Relaxed structures: InBN2

In InBN2, one N atom in 16 was replaced by C, Si or P. All runs used one cell of 32 atoms, in which the atoms and the lattice relaxed.

InBN2 (I-42d), relaxed in r2SCAN (VASP):
{"group": "I-42d", "cell": {"a": 4.512, "c": 7.578}, "sites": [["B", "4a", 0, 0, 0], ["In", "4b", 0, 0, 0.5], ["N", "8d", 0.1474, 0.25, 0.125]]}

C substituting for N in InBN2 (I-42d), 1 in 16, spin-polarized, relaxed in r2SCAN (VASP):
32
Lattice="4.5046 -4.5229 -0.0236 -4.5046 -4.5229 0.0236 0.0392 -4.5229 -7.649" pbc="T T T"
In 2.291 -6.787 -7.652
N -0.622 -10.155 -6.716
N -3.785 -7.905 -6.709
N 0.713 -7.918 -6.685
N -0.615 -5.674 -6.716
B 0.046 -11.29 -5.775
In 2.308 -9.085 -5.751
In -2.229 -9.049 -5.729
B 0.038 -6.79 -5.736
N 1.161 -10.637 -4.788
N -1.102 -7.456 -4.775
C 3.403 -7.394 -4.798
N 1.14 -6.114 -4.785
In 0.025 -9.049 -3.821
B -2.241 -6.79 -3.813
B 2.256 -6.767 -3.798
In -0.007 -4.562 -3.822
N 2.923 -5.632 -2.857
N 1.588 -3.395 -2.888
N 1.581 -7.905 -2.84
N -1.588 -5.674 -2.833
In -0.005 -6.793 -1.885
B -2.249 -4.525 -1.89
B 2.257 -4.522 -1.911
In 0.01 -2.264 -1.921
N 1.131 -5.184 -0.962
N -1.108 -3.854 -0.96
N -1.135 -8.377 -0.941
N -3.374 -5.193 -0.938
B -4.498 -4.525 0.013
B 0.005 -4.522 -0.013
In -2.238 -2.27 -0.016

C substituting for N in InBN2 (I-42d), 1 in 16, spin-polarized, relaxed in PBEsol (GPAW):
32
Lattice="4.4795 -4.4914 -0.023 -4.4795 -4.4914 0.023 0.0379 -4.4914 -7.6422" pbc="T T T"
In 2.279 -6.74 -7.644
N -0.615 -10.085 -6.709
N -3.767 -7.851 -6.703
N 0.7 -7.86 -6.683
N -0.608 -5.635 -6.711
B 0.046 -11.216 -5.772
In -2.216 -8.989 -5.722
In 2.295 -9.015 -5.745
B 0.034 -6.743 -5.731
N 1.154 -10.567 -4.786
N -1.096 -7.4 -4.771
C 3.383 -7.347 -4.794
N 1.133 -6.076 -4.778
In 0.024 -8.989 -3.82
B -2.226 -6.743 -3.81
B 2.241 -6.725 -3.793
In -0.008 -4.523 -3.819
N 2.903 -5.593 -2.856
N 1.587 -3.369 -2.881
N 1.574 -7.851 -2.838
N -1.584 -5.635 -2.831
In -0.004 -6.744 -1.884
B -2.238 -4.494 -1.889
B 2.244 -4.488 -1.911
In 0.009 -2.248 -1.92
N 1.125 -5.142 -0.961
N -1.104 -3.831 -0.959
N -1.126 -8.322 -0.94
N -3.355 -5.153 -0.938
B -4.472 -4.494 0.013
B 0.005 -4.488 -0.011
In -2.227 -2.252 -0.015

Si substituting for N in InBN2 (I-42d), 1 in 16, relaxed in r2SCAN (VASP):
32
Lattice="4.541 -4.5595 -0.0677 -4.541 -4.5595 0.0677 0.1098 -4.5595 -7.8509" pbc="T T T"
In 2.34 -6.865 -7.809
N -0.54 -10.189 -7
N -3.666 -7.921 -6.953
N 0.729 -7.981 -6.903
N -0.523 -5.74 -6.925
B 0.223 -11.308 -6.168
In 2.313 -9.311 -6.047
In -2.2 -9.095 -5.871
B 0.086 -6.862 -5.93
Si 3.474 -7.503 -4.958
N 1.177 -10.738 -4.917
N -1.067 -7.513 -4.89
N 1.231 -6.179 -4.93
In 0.066 -9.095 -3.909
B -2.219 -6.862 -3.85
In 0.095 -4.751 -3.8
B 2.185 -6.748 -3.679
N -1.61 -5.74 -2.855
N 1.679 -3.421 -2.944
N 1.533 -7.921 -2.827
N 2.948 -5.629 -2.848
In 0.068 -2.305 -2.038
B -2.264 -4.572 -1.889
B 2.312 -4.51 -1.934
In -0.074 -6.843 -1.789
N 1.149 -5.189 -0.998
N -1.097 -3.885 -1.046
N -1.146 -8.445 -0.883
N -3.392 -5.248 -0.931
B -0.014 -4.51 -0.062
In -2.169 -2.284 -0.14
B -4.52 -4.572 0.028

Si substituting for N in InBN2 (I-42d), 1 in 16, relaxed in PBEsol (GPAW):
32
Lattice="4.512 -4.5292 -0.0701 -4.512 -4.5292 0.0701 0.1135 -4.5292 -7.8446" pbc="T T T"
In 2.332 -6.82 -7.806
N -0.524 -10.12 -6.995
N -3.637 -7.877 -6.941
N 0.726 -7.928 -6.896
N -0.509 -5.698 -6.912
B 0.243 -11.231 -6.172
In 2.305 -9.243 -6.034
In -2.177 -9.047 -5.863
B 0.089 -6.819 -5.917
Si 3.455 -7.423 -4.955
N 1.173 -10.68 -4.919
N -1.057 -7.46 -4.885
N 1.225 -6.15 -4.922
In 0.063 -9.047 -3.907
B -2.203 -6.819 -3.854
In 0.093 -4.713 -3.806
B 2.155 -6.702 -3.669
N -1.605 -5.698 -2.858
N 1.672 -3.399 -2.945
N 1.523 -7.877 -2.829
N 2.922 -5.591 -2.846
In 0.065 -2.29 -2.035
B -2.252 -4.542 -1.892
B 2.294 -4.478 -1.932
In -0.073 -6.796 -1.797
N 1.142 -5.15 -0.998
N -1.091 -3.86 -1.045
N -1.137 -8.39 -0.881
N -3.37 -5.21 -0.928
B -0.009 -4.478 -0.064
In -2.154 -2.267 -0.129
B -4.487 -4.542 0.036

P substituting for N in InBN2 (I-42d), 1 in 16, relaxed in r2SCAN (VASP):
32
Lattice="4.5891 -4.5704 -0.055 -4.5891 -4.5704 0.055 0.093 -4.5704 -7.677" pbc="T T T"
In 2.354 -6.86 -7.648
N -0.563 -10.235 -6.789
N -3.734 -7.951 -6.772
N -0.555 -5.747 -6.771
N 0.724 -7.989 -6.746
In 2.315 -9.3 -5.958
B 0.236 -11.349 -5.925
B 0.059 -6.86 -5.784
In -2.243 -9.128 -5.72
N 1.243 -10.729 -4.832
P 3.5 -7.589 -4.839
N -1.089 -7.528 -4.784
N 1.168 -6.159 -4.791
In 0.064 -9.128 -3.849
B -2.237 -6.86 -3.785
B 2.175 -6.779 -3.699
In 0.096 -4.73 -3.666
N 1.687 -3.419 -2.877
N 1.556 -7.951 -2.797
N -1.623 -5.747 -2.797
N 2.973 -5.664 -2.834
In 0.057 -2.29 -1.976
B -2.287 -4.583 -1.871
B 2.335 -4.529 -1.907
In -0.059 -6.88 -1.771
N 1.159 -5.215 -0.973
N -1.113 -3.901 -1.017
N -1.158 -8.471 -0.875
N -3.43 -5.247 -0.918
In -2.212 -2.309 -0.121
B -4.574 -4.583 0.034
B -0.017 -4.529 -0.039

P substituting for N in InBN2 (I-42d), 1 in 16, relaxed in PBEsol (GPAW):
32
Lattice="4.5601 -4.5409 -0.0555 -4.5601 -4.5409 0.0555 0.0933 -4.5409 -7.6746" pbc="T T T"
In 2.344 -6.817 -7.648
N -0.55 -10.168 -6.788
N -3.711 -7.905 -6.766
N -0.546 -5.707 -6.765
N 0.718 -7.937 -6.743
B 0.243 -11.274 -5.931
In 2.302 -9.237 -5.948
B 0.06 -6.818 -5.777
In -2.224 -9.078 -5.718
N 1.238 -10.668 -4.832
N -1.082 -7.478 -4.783
P 3.478 -7.521 -4.838
N 1.158 -6.127 -4.789
In 0.06 -9.078 -3.847
B -2.223 -6.818 -3.788
B 2.154 -6.733 -3.69
In 0.094 -4.696 -3.673
N 1.679 -3.396 -2.878
N 1.548 -7.905 -2.8
N -1.618 -5.707 -2.8
N 2.947 -5.627 -2.833
In 0.053 -2.277 -1.973
B -2.275 -4.552 -1.873
B 2.316 -4.499 -1.905
In -0.058 -6.833 -1.779
N 1.152 -5.176 -0.973
N -1.108 -3.878 -1.016
N -1.149 -8.418 -0.875
N -3.408 -5.211 -0.918
In -2.198 -2.292 -0.112
B -4.542 -4.552 0.038
B -0.013 -4.499 -0.042
